Relaxed structures: Y2Pt3PdGa2

One point defect at a time was put into Y2Pt3PdGa2: Pt vacancy (next to 3 Ga, 4 Pt and 4 Y); Ga interstitial. The perfect cell has 32 atoms. Its lattice was held, and the atoms relaxed.

A neutral Pt vacancy (next to 3 Ga, 4 Pt and 4 Y) in Y2Pt3PdGa2 (P3m1), 32-atom cell, relaxed in r2SCAN:
{"group": "P3m1", "cell": {"a": 8.699, "c": 9.106}, "sites": [["Ga", "1c", "2/3", "1/3", 0.2412], ["Ga", "1c", "2/3", "1/3", 0.7653], ["Ga", "3d", 0.1679, 0.3359, 0.2439], ["Ga", "3d", 0.1686, 0.3372, 0.7369], ["Pd", "1b", "1/3", "2/3", 0.3332], ["Pd", "3d", 0.3343, 0.1671, 0.3325], ["Pt", "1a", 0, 0, 0.1797], ["Pt", "1b", "1/3", "2/3", 0.661], ["Pt", "3d", 0.0006, 0.5003, 0.8334], ["Pt", "3d", 0.3289, 0.1644, 0.6742], ["Pt", "3d", 0.5005, 0.0011, 0.1703], ["Y", "1a", 0, 0, 0.5128], ["Y", "1b", "1/3", "2/3", 0.9975], ["Y", "3d", 0.3271, 0.1636, 0.0016], ["Y", "3d", 0.5021, 0.0043, 0.5023]]}

A neutral Pt vacancy (next to 3 Ga, 4 Pt and 4 Y) in Y2Pt3PdGa2 (P3m1), 32-atom cell, relaxed in PBEsol:
{"group": "P3m1", "cell": {"a": 8.663, "c": 8.977}, "sites": [["Ga", "1c", "2/3", "1/3", 0.2403], ["Ga", "1c", "2/3", "1/3", 0.7653], ["Ga", "3d", 0.1679, 0.3358, 0.7373], ["Ga", "3d", 0.1682, 0.3364, 0.2452], ["Pd", "1b", "1/3", "2/3", 0.3335], ["Pd", "3d", 0.3343, 0.1672, 0.333], ["Pt", "1a", 0, 0, 0.1815], ["Pt", "1b", "1/3", "2/3", 0.6617], ["Pt", "3d", 0.0007, 0.5003, 0.8346], ["Pt", "3d", 0.3307, 0.1653, 0.6727], ["Pt", "3d", 0.5007, 0.0015, 0.1687], ["Y", "1a", 0, 0, 0.5129], ["Y", "1b", "1/3", "2/3", 0.9979], ["Y", "3d", 0.3252, 0.1626, 0.0012], ["Y", "3d", 0.502, 0.0041, 0.5017]]}

A neutral Ga interstitial in Y2Pt3PdGa2 (P3m1), 32-atom cell, relaxed in r2SCAN:
{"group": "P3m1", "cell": {"a": 8.699, "c": 9.106}, "sites": [["Ga", "1a", 0, 0, 0.2066], ["Ga", "1a", 0, 0, 0.5175], ["Ga", "1a", 0, 0, 0.8145], ["Ga", "3d", 0.0049, 0.5025, 0.2421], ["Ga", "3d", 0.0054, 0.5027, 0.7505], ["Pd", "1c", "2/3", "1/3", 0.3091], ["Pd", "3d", 0.1598, 0.3195, 0.34], ["Pt", "1b", "1/3", "2/3", 0.1841], ["Pt", "1b", "1/3", "2/3", 0.8171], ["Pt", "1c", "2/3", "1/3", 0.6867], ["Pt", "3d", 0.1587, 0.3175, 0.6565], ["Pt", "3d", 0.3324, 0.1662, 0.8337], ["Pt", "3d", 0.3329, 0.1664, 0.1683], ["Y", "1b", "1/3", "2/3", 0.5019], ["Y", "1c", "2/3", "1/3", 0.9998], ["Y", "3d", 0.1718, 0.3436, 0.9996], ["Y", "3d", 0.3718, 0.1859, 0.4994]]}

A neutral Ga interstitial in Y2Pt3PdGa2 (P3m1), 32-atom cell, relaxed in PBEsol:
{"group": "P3m1", "cell": {"a": 8.663, "c": 8.977}, "sites": [["Ga", "1a", 0, 0, 0.2016], ["Ga", "1a", 0, 0, 0.5152], ["Ga", "1a", 0, 0, 0.8185], ["Ga", "3d", 0.0047, 0.5024, 0.2432], ["Ga", "3d", 0.0055, 0.5027, 0.7499], ["Pd", "1c", "2/3", "1/3", 0.3109], ["Pd", "3d", 0.1595, 0.3191, 0.3394], ["Pt", "1b", "1/3", "2/3", 0.1822], ["Pt", "1b", "1/3", "2/3", 0.8194], ["Pt", "1c", "2/3", "1/3", 0.686], ["Pt", "3d", 0.1588, 0.3175, 0.6577], ["Pt", "3d", 0.3329, 0.1664, 0.834], ["Pt", "3d", 0.3334, 0.1667, 0.1673], ["Y", "1b", "1/3", "2/3", 0.5017], ["Y", "1c", "2/3", "1/3", 0.0001], ["Y", "3d", 0.1721, 0.3443, 0.9999], ["Y", "3d", 0.371, 0.1855, 0.4993]]}
